Relaxed structures: HfWSe5

In HfWSe5, every Hf atom was replaced by Ti, Zr or Sn. Each began in the structure of HfWSe5, and the atoms and the lattice relaxed within its symmetry.

TiWSe5 (I4mm), held on the lattice of HfWSe5, relaxed in PBE (GPAW):
{"group": "I4mm", "cell": {"a": 6.847, "c": 12.17}, "sites": [["Se", "2a", 0, 0, 0.0042], ["Se", "8c", 0.2478, 0.2478, 0.2486], ["Ti", "2a", 0, 0, 0.8027], ["W", "2a", 0, 0, 0.1989]]}
